Crystal record: TlTeH (P-1)

TlTeH was derived from InTeH (P-1) by replacing In by Ga, then replacing Ga by Tl.

rVV10: plane-wave DFT (our DFT code), gave the structure
HSE06: hybrid DFT (VASP), at the rVV10 geometry
PBE0-1/3+SOC: hybrid DFT (our DFT code), at the rVV10 geometry

Computing times, on virtual CPUs of a shared AMD EPYC server
Method | k-points | One run
rVV10 (our DFT code) | 6×6×2 | 36 s on 1 CPU
r2SCAN+rVV10 (VASP) | 6×6×2 | not given
TASK (VASP) | 6×6×2 | not given
HSE06 (VASP) | 3×3×1 | not given
PBE0-1/3+SOC (our DFT code) | 3×3×1 | 2.8 min on 1 CPU
One run is the wall time to compute the 6-atom cell from scratch, at fixed geometry with those k-points, plus any analysis of its bands, orbitals and charges, which differs between methods.

The relaxed crystal lies within 0.1 Å of the higher symmetry C2/m. In a test of crystals so near a higher symmetry, about one in twenty had stopped over 1 meV per atom short of its minimum. PBE0-1/3 is a global hybrid on PBE, with a third of exact exchange in place of PBE0's quarter. PBE0-1/3 typically makes a semiconductor's gap 1.1 eV too wide. The geometry comes from the rVV10 functional, which tends to make lattice constants too large, by up to about 3%.

Property | Method and value
Band gap (eV) | rVV10 gives 0.00, HSE06 gives 0.31, PBE0-1/3+SOC gives 0.78
Formation energy (eV/atom) | rVV10 gives 0.017
Volume per atom (Å³) | rVV10 gives 29.72
Highest TO phonon at Γ (cm⁻¹) | rVV10 gives 4195

It has no band gap in rVV10. Local-orbital LDA in the program CP2K disagrees on the volume per atom, giving 26.61 Å³.

At 0 K, rVV10 finds it unstable, with imaginary vibration at the zone centre (down to 67i cm⁻¹), though rVV10 in the program VASP finds no imaginary vibration at the zone centre.

The crystal is triclinic (P-1). Its primitive cell in fractional coordinates:
a, b, c = 4.555, 4.554, 9.886 Å; α, β, γ = 89.58°, 89.62°, 60.41°
H 0.0497 0.0455 0.996
H 0.9503 0.9545 0.004
Tl 0.0003 0.0004 0.3519
Tl 0.9997 0.9996 0.6481
Te 0.333 0.3323 0.7901
Te 0.667 0.6677 0.2099